Relaxed structures: VRu2TiN4

In VRu2TiN4, every Ru atom was replaced by Nb or Ta. Each began in the structure of VRu2TiN4, and the atoms and the lattice relaxed within its symmetry.

VNb2TiN4 (P3m1), relaxed in PBEsol (GPAW):
{"group": "P3m1", "cell": {"a": 2.868, "c": 11.041}, "sites": [["N", "1b", "1/3", "2/3", 0.1281], ["N", "1b", "1/3", "2/3", 0.3591], ["N", "1c", "2/3", "1/3", 0.6277], ["N", "1c", "2/3", "1/3", 0.8847], ["Nb", "1a", 0, 0, 0.4934], ["Nb", "1a", 0, 0, 0.7556], ["Ti", "1a", 0, 0, 0.0066], ["V", "1a", 0, 0, 0.2447]]}

VTa2TiN4 (P3m1), relaxed in PBEsol (GPAW):
{"group": "P3m1", "cell": {"a": 2.867, "c": 11.103}, "sites": [["N", "1b", "1/3", "2/3", 0.129], ["N", "1b", "1/3", "2/3", 0.36], ["N", "1c", "2/3", "1/3", 0.6267], ["N", "1c", "2/3", "1/3", 0.8841], ["Ta", "1a", 0, 0, 0.4928], ["Ta", "1a", 0, 0, 0.7561], ["Ti", "1a", 0, 0, 0.0072], ["V", "1a", 0, 0, 0.2442]]}

VTa2TiN4 (P3m1), held on the lattice of VRu2TiN4, relaxed in r2SCAN (VASP):
{"group": "P3m1", "cell": {"a": 2.857, "c": 10.947}, "sites": [["N", "1b", "1/3", "2/3", 0.1278], ["N", "1b", "1/3", "2/3", 0.3588], ["N", "1c", "2/3", "1/3", 0.627], ["N", "1c", "2/3", "1/3", 0.886], ["Ta", "1a", 0, 0, 0.4925], ["Ta", "1a", 0, 0, 0.7565], ["Ti", "1a", 0, 0, 0.0076], ["V", "1a", 0, 0, 0.2438]]}

VTa2TiN4 (P3m1), held on the lattice of VRu2TiN4, relaxed in PBEsol (GPAW):
{"group": "P3m1", "cell": {"a": 2.828, "c": 10.876}, "sites": [["N", "1b", "1/3", "2/3", 0.1288], ["N", "1b", "1/3", "2/3", 0.359], ["N", "1c", "2/3", "1/3", 0.6267], ["N", "1c", "2/3", "1/3", 0.8852], ["Ta", "1a", 0, 0, 0.4925], ["Ta", "1a", 0, 0, 0.7564], ["Ti", "1a", 0, 0, 0.0075], ["V", "1a", 0, 0, 0.2439]]}
